Relaxed structures: PtGe2

The outermost plane of Ge on both faces of a (010) film of PtGe2 was replaced by Al, Ti or Pb. The film has 12 atoms in its cell. They relaxed, at the in-plane lattice that an earlier step gave it.

A (010) film of PtGe2, about 12 Å thick, relaxed in PBEsol (Quantum ESPRESSO):
12
Lattice="2.9195 0 0 0 5.78 0 0 0 23.9073" pbc="T T F"
Ge 1.46 1.844 6.612
Pt 0 0.002 7.42
Ge 1.46 3.85 8.082
Ge 0 1.009 9.646
Pt 1.46 2.917 10.414
Ge 0 4.828 11.191
Ge 1.46 1.938 12.716
Pt 0 0.027 13.493
Ge 1.46 3.899 14.261
Ge 0 0.96 15.825
Pt 1.46 2.892 16.488
Ge 0 4.734 17.296

A (010) film of PtGe2, about 12 Å thick, with Al for the outermost Ge, relaxed in PBEsol (Quantum ESPRESSO):
12
Lattice="2.9195 0 0 0 5.78 0 0 0 23.7103" pbc="T T F"
Al 1.46 1.867 6.667
Pt 0 0.012 7.279
Ge 1.46 3.919 8.001
Ge 0 0.962 9.564
Pt 1.46 2.898 10.291
Ge 0 4.792 11.121
Ge 1.46 1.902 12.59
Pt 0 0.008 13.419
Ge 1.46 3.852 14.146
Ge 0 1.029 15.709
Pt 1.46 2.902 16.432
Al 0 4.757 17.044

A (010) film of PtGe2, about 12 Å thick, with Ti for the outermost Ge, relaxed in PBEsol (Quantum ESPRESSO):
12
Lattice="2.9195 0 0 0 5.78 0 0 0 23.7103" pbc="T T F"
Ti 1.46 1.642 6.307
Pt 0 0.009 7.426
Ge 1.46 3.685 7.8
Ge 0 1.134 9.575
Pt 1.46 3.029 10.285
Ge 0 4.951 11.098
Ge 1.46 2.061 12.612
Pt 0 0.139 13.425
Ge 1.46 4.024 14.135
Ge 0 0.795 15.911
Pt 1.46 2.899 16.285
Ti 0 4.532 17.403

A (010) film of PtGe2, about 12 Å thick, with Pb for the outermost Ge, relaxed in PBEsol (Quantum ESPRESSO):
12
Lattice="2.9195 0 0 0 5.78 0 0 0 23.7103" pbc="T T F"
Pb 1.46 2.015 5.872
Pt 0 5.771 7.323
Ge 1.46 3.887 8.003
Ge 0 0.932 9.549
Pt 1.46 2.862 10.275
Ge 0 4.763 11.128
Ge 1.46 1.873 12.582
Pt 0 5.752 13.436
Ge 1.46 3.822 14.161
Ge 0 0.997 15.707
Pt 1.46 2.881 16.388
Pb 0 4.905 17.838
